Relaxed structures: Nb3S4

In Nb3S4, one Nb atom in 12 was replaced by K, As or La. All runs used one cell of 28 atoms, in which the atoms and the lattice relaxed.

K substituting for Nb in Nb3S4 (P63/m), 1 in 12, relaxed in r2SCAN:
28
Lattice="0 0 -6.9066 9.6258 -0.3668 0 -4.4937 -8.5998 0" pbc="T T T"
S 2.178 -8.257 -6.043
Nb -0.235 -7.955 -6.043
S -2.757 -5.963 -6.043
Nb 2.072 -5.52 -6.043
Nb -1.053 -4.189 -6.043
S 1.325 -3.174 -6.043
S 5.001 -3.144 -6.043
Nb 5.723 -1.278 -4.468
S 3.354 -0.939 -4.499
S 0.142 -5.87 -4.367
Nb 6.205 -4.589 -4.41
S 3.801 -5.818 -4.322
Nb 3.052 -3.464 -4.331
S 7.957 -2.851 -4.349
S 1.84 -8.374 -2.59
K -1.255 -7.666 -2.59
S 6.59 -6.063 -2.59
Nb 2.052 -5.567 -2.59
Nb -1.099 -4.141 -2.59
S 1.326 -3.205 -2.59
S 5.024 -3.058 -2.59
S 3.801 -5.818 -0.858
S 0.142 -5.87 -0.813
Nb 6.205 -4.589 -0.769
Nb 3.052 -3.464 -0.849
S 7.957 -2.851 -0.831
Nb 5.723 -1.278 -0.712
S 3.354 -0.939 -0.681

K substituting for Nb in Nb3S4 (P63/m), 1 in 12, relaxed in PBEsol:
28
Lattice="0 0 -6.8252 9.499 -0.2823 0 -4.5044 -8.4524 0" pbc="T T T"
S 2.017 -8.051 -5.972
Nb -0.387 -7.65 -5.972
S -2.696 -5.927 -5.972
Nb 2.001 -5.422 -5.972
Nb -1.028 -4.125 -5.972
S 1.274 -3.083 -5.972
S 4.893 -3.029 -5.972
S 3.245 -0.863 -4.484
Nb 6.076 -4.458 -4.369
Nb 5.611 -1.222 -4.4
S 0.104 -5.731 -4.287
S 3.744 -5.69 -4.279
Nb 3.018 -3.327 -4.286
S 7.809 -2.719 -4.296
S 1.748 -8.158 -2.559
K -1.207 -7.526 -2.559
S 6.467 -5.934 -2.559
Nb 1.994 -5.467 -2.559
Nb -1.085 -4.095 -2.559
S 1.281 -3.118 -2.559
S 4.939 -2.961 -2.559
S 0.104 -5.731 -0.832
S 3.744 -5.69 -0.84
Nb 6.076 -4.458 -0.75
Nb 3.018 -3.327 -0.833
S 7.809 -2.719 -0.823
Nb 5.611 -1.222 -0.719
S 3.245 -0.863 -0.635

K substituting for Nb in Nb3S4 (P63/m), 1 in 12, relaxed in HSE06:
28
Lattice="0 0 -6.8412 9.5929 -0.4297 0 -4.4208 -8.5631 0" pbc="T T T"
S 2.271 -8.263 -5.986
Nb -0.124 -7.993 -5.986
S -2.767 -5.885 -5.986
Nb 2.088 -5.52 -5.986
Nb -1.028 -4.175 -5.986
S 1.338 -3.187 -5.986
S 5.016 -3.169 -5.986
Nb 6.208 -4.599 -4.35
Nb 5.747 -1.318 -4.418
S 3.394 -0.988 -4.447
S 0.161 -5.885 -4.331
S 3.815 -5.828 -4.278
Nb 3.055 -3.497 -4.289
S 7.967 -2.895 -4.309
S 1.901 -8.359 -2.565
K -1.315 -7.674 -2.565
S 6.577 -6.087 -2.565
Nb 2.068 -5.564 -2.565
Nb -1.085 -4.124 -2.565
S 1.332 -3.22 -2.565
S 5.032 -3.083 -2.565
S 3.815 -5.828 -0.853
S 0.161 -5.885 -0.799
Nb 6.208 -4.599 -0.78
Nb 3.055 -3.497 -0.842
S 7.967 -2.895 -0.822
Nb 5.747 -1.318 -0.713
S 3.394 -0.988 -0.684

As substituting for Nb in Nb3S4 (P63/m), 1 in 12, relaxed in r2SCAN:
28
Lattice="0 0 -6.7881 9.6281 -0.0245 0 -4.7929 -8.4313 0" pbc="T T T"
S 1.781 -7.948 -5.94
Nb -0.623 -7.461 -5.94
S -2.843 -5.928 -5.94
Nb 1.922 -5.261 -5.94
Nb -1.204 -4.07 -5.94
S 1.151 -2.93 -5.94
S 4.853 -2.769 -5.94
S 2.999 -0.584 -4.369
S 3.71 -5.51 -4.261
Nb 6.064 -4.28 -4.268
S 7.727 -2.436 -4.254
S 0.008 -5.635 -4.237
Nb 2.896 -3.176 -4.223
Nb 5.528 -0.925 -4.182
S 2.114 -8.03 -2.546
As -1.001 -7.918 -2.546
S -2.983 -5.836 -2.546
Nb 1.957 -5.311 -2.546
Nb -1.252 -4.062 -2.546
S 1.124 -2.974 -2.546
S 4.833 -2.79 -2.546
S 0.008 -5.635 -0.854
Nb 2.896 -3.176 -0.868
Nb 5.528 -0.925 -0.909
S 3.71 -5.51 -0.83
Nb 6.064 -4.28 -0.823
S 7.727 -2.436 -0.837
S 2.999 -0.584 -0.722

As substituting for Nb in Nb3S4 (P63/m), 1 in 12, relaxed in PBEsol:
28
Lattice="0 0 -6.6819 9.5333 -0.0376 0 -4.7339 -8.3284 0" pbc="T T T"
S 1.767 -7.858 -5.847
Nb -0.627 -7.33 -5.847
S -2.803 -5.865 -5.847
Nb 1.878 -5.24 -5.847
Nb -1.16 -4.029 -5.847
S 1.133 -2.913 -5.847
S 4.794 -2.747 -5.847
S 2.961 -0.574 -4.314
S -0.001 -5.58 -4.152
S 3.685 -5.442 -4.196
Nb 5.982 -4.242 -4.196
Nb 2.896 -3.102 -4.156
S 7.638 -2.412 -4.185
Nb 5.471 -0.964 -4.128
S 2.092 -7.908 -2.506
As -0.861 -7.798 -2.506
S -2.91 -5.798 -2.506
Nb 1.922 -5.273 -2.506
Nb -1.203 -4.015 -2.506
S 1.11 -2.942 -2.506
S 4.795 -2.775 -2.506
S -0.001 -5.58 -0.86
Nb 2.896 -3.102 -0.856
Nb 5.471 -0.964 -0.883
S 3.685 -5.442 -0.816
Nb 5.982 -4.242 -0.816
S 7.638 -2.412 -0.827
S 2.961 -0.574 -0.698

As substituting for Nb in Nb3S4 (P63/m), 1 in 12, relaxed in HSE06:
28
Lattice="0 0 -6.7314 9.5722 -0.0221 0 -4.767 -8.3783 0" pbc="T T T"
S 1.772 -7.886 -5.89
Nb -0.615 -7.411 -5.89
S -2.827 -5.896 -5.89
Nb 1.909 -5.219 -5.89
Nb -1.2 -4.048 -5.89
S 1.136 -2.903 -5.89
S 4.827 -2.753 -5.89
S 2.989 -0.585 -4.332
S 0.003 -5.602 -4.195
S 3.692 -5.478 -4.225
Nb 6.031 -4.25 -4.234
Nb 2.873 -3.163 -4.191
S 7.678 -2.412 -4.222
Nb 5.497 -0.918 -4.153
S 2.113 -7.985 -2.524
As -1.002 -7.85 -2.524
S -2.97 -5.802 -2.524
Nb 1.947 -5.273 -2.524
Nb -1.255 -4.036 -2.524
S 1.109 -2.957 -2.524
S 4.803 -2.772 -2.524
S 0.003 -5.602 -0.853
Nb 2.873 -3.163 -0.858
Nb 5.497 -0.918 -0.896
S 3.692 -5.478 -0.823
Nb 6.031 -4.25 -0.815
S 7.678 -2.412 -0.827
S 2.989 -0.585 -0.717

La substituting for Nb in Nb3S4 (P63/m), 1 in 12, relaxed in r2SCAN:
28
Lattice="0 0 -6.9026 9.6469 -0.2374 0 -4.6163 -8.6192 0" pbc="T T T"
S 2.037 -8.194 -6.04
Nb -0.377 -7.824 -6.04
S -2.731 -6.055 -6.04
Nb 2.045 -5.473 -6.04
Nb -1.128 -4.165 -6.04
S 1.253 -3.134 -6.04
S 4.924 -3.078 -6.04
Nb 5.67 -1.205 -4.535
S 3.242 -0.841 -4.506
S 0.118 -5.781 -4.367
Nb 6.193 -4.538 -4.43
S 3.786 -5.765 -4.324
Nb 2.993 -3.421 -4.336
S 7.867 -2.713 -4.347
S 1.716 -8.348 -2.588
La -1.063 -7.61 -2.588
S -3.075 -5.803 -2.588
Nb 2.033 -5.506 -2.588
Nb -1.183 -4.126 -2.588
S 1.265 -3.151 -2.588
S 4.976 -2.998 -2.588
S 3.786 -5.765 -0.853
S 0.118 -5.781 -0.81
Nb 2.993 -3.421 -0.841
S 7.867 -2.713 -0.83
Nb 6.193 -4.538 -0.747
S 3.242 -0.841 -0.671
Nb 5.67 -1.205 -0.642

La substituting for Nb in Nb3S4 (P63/m), 1 in 12, relaxed in PBEsol:
28
Lattice="0 0 -6.8204 9.501 -0.1872 0 -4.5884 -8.4969 0" pbc="T T T"
S 1.929 -8.042 -5.968
Nb -0.478 -7.612 -5.968
S -2.712 -5.969 -5.968
Nb 1.968 -5.412 -5.968
Nb -1.092 -4.107 -5.968
S 1.216 -3.078 -5.968
S 4.831 -2.989 -5.968
Nb 5.56 -1.173 -4.453
S 3.126 -0.804 -4.479
Nb 6.042 -4.424 -4.362
S 0.085 -5.674 -4.303
S 3.72 -5.663 -4.276
Nb 2.966 -3.312 -4.296
S 7.731 -2.629 -4.289
S 1.736 -8.177 -2.558
La -1.002 -7.522 -2.558
S -3.035 -5.745 -2.558
Nb 1.962 -5.461 -2.558
Nb -1.134 -4.09 -2.558
S 1.242 -3.102 -2.558
S 4.886 -2.913 -2.558
S 0.085 -5.674 -0.812
S 3.72 -5.663 -0.84
Nb 6.042 -4.424 -0.753
Nb 2.966 -3.312 -0.819
S 7.731 -2.629 -0.826
Nb 5.56 -1.173 -0.662
S 3.126 -0.804 -0.636

La substituting for Nb in Nb3S4 (P63/m), 1 in 12, relaxed in HSE06:
28
Lattice="0 0 -6.8424 9.6183 -0.2497 0 -4.5904 -8.5687 0" pbc="T T T"
S 2.042 -8.154 -5.987
Nb -0.352 -7.79 -5.987
S -2.703 -6.025 -5.987
Nb 2.053 -5.434 -5.987
Nb -1.124 -4.142 -5.987
S 1.246 -3.116 -5.987
S 4.913 -3.073 -5.987
Nb 5.654 -1.207 -4.492
S 3.254 -0.847 -4.469
Nb 6.192 -4.526 -4.396
S 0.127 -5.751 -4.328
S 3.792 -5.74 -4.289
Nb 2.985 -3.417 -4.301
S 7.845 -2.705 -4.311
S 1.692 -8.295 -2.566
La -1.081 -7.555 -2.566
S -3.078 -5.774 -2.566
Nb 2.046 -5.47 -2.566
Nb -1.188 -4.107 -2.566
S 1.258 -3.139 -2.566
S 4.97 -2.995 -2.566
S 0.127 -5.751 -0.804
S 3.792 -5.74 -0.842
Nb 2.985 -3.417 -0.831
S 7.845 -2.705 -0.821
Nb 6.192 -4.526 -0.736
S 3.254 -0.847 -0.663
Nb 5.654 -1.207 -0.64
